Relaxed structures: BaZrSe3

Hydrostatic pressure was applied to BaZrSe3. The atoms and the lattice relaxed at each pressure.

BaZrSe3 (P63/mmc), at 1 GPa, relaxed in PBE (VASP):
{"group": "P6_3/mmc", "cell": {"a": 7.171, "c": 6.384}, "sites": [["Ba", "2d", "1/3", "2/3", 0.75], ["Se", "6h", 0.1743, 0.3485, 0.25], ["Zr", "2a", 0, 0, 0]]}

BaZrSe3 (P63/mmc), at 2 GPa, relaxed in PBE (VASP):
{"group": "P6_3/mmc", "cell": {"a": 7.114, "c": 6.324}, "sites": [["Ba", "2d", "1/3", "2/3", 0.75], ["Se", "6h", 0.1758, 0.3516, 0.25], ["Zr", "2a", 0, 0, 0]]}

BaZrSe3 (P63/mmc), at 3 GPa, relaxed in PBE (VASP):
{"group": "P6_3/mmc", "cell": {"a": 7.066, "c": 6.27}, "sites": [["Ba", "2d", "1/3", "2/3", 0.75], ["Se", "6h", 0.1771, 0.3542, 0.25], ["Zr", "2a", 0, 0, 0]]}
